Orthorhombic Nb6MoNi5 from first principles

Nb6MoNi5 was built from Ti6MoCo5 (Immm) by replacing Ti by Nb, then replacing Co by Ni.

Structure relaxed by r2SCAN in the program VASP. Relaxed separately: PBEsol (VASP) and the machine-learned potential MACE-MPA-0.

Computing times, on virtual CPUs of a shared Intel Xeon server
Method | k-points | One run
r2SCAN (VASP) | 7×7×7 | not given
r2SCAN (GPAW) | 7×7×7 | 36 min on 8 CPUs
PBEsol (VASP) | 7×7×7 | not given
mTASK (VASP) | 7×7×7 | not given
MACE-MPA-0 | n/a | under 1 s on 1 CPU
One run is the wall time to compute the 12-atom cell from scratch, at fixed geometry with those k-points, plus any analysis of its bands, orbitals and charges, which differs between methods.

A machine-learned potential finds that this structure, once disturbed, distorts and gains at least 43 meV per atom. The properties listed below are for a state with no moment on Ni. The density of states is a broadened average over interpolated bands, and can be 20% or more from the value at the Fermi level itself.

The crystal is orthorhombic (Immm). Its primitive cell in extended XYZ format, in Å:
12
Lattice="-4.3449 0 0 0 6.0194 0 2.1724 -3.0097 -6.7713" pbc="T T T"
Nb 0 1.51 0
Nb 0 4.51 0
Nb -2.172 4.494 -2.391
Nb 0 -1.485 -4.381
Nb -2.172 1.525 -2.391
Nb 0 1.485 -4.381
Ni -2.172 3.01 0
Ni -2.172 3.01 -4.712
Ni 0 0 -2.06
Ni 0 3.01 -1.994
Ni -2.172 0 -4.777
Mo -2.172 0 0

Property | r2SCAN | PBEsol | MACE-MPA-0
Formation energy (eV/atom) | −0.028 | −0.053 | −0.075
Volume per atom (Å³) | 14.76 | 14.46 | 15.08
Density of states within 0.4 eV of E_F (states/eV per atom) | 1.11 | 1.15 | n/a

It has no band gap in r2SCAN, and the states at the Fermi level are mainly Nb d and Ni d.

At 0 K, MACE-MPA-0 finds it unstable, with imaginary vibration at the zone centre (down to 103i cm⁻¹).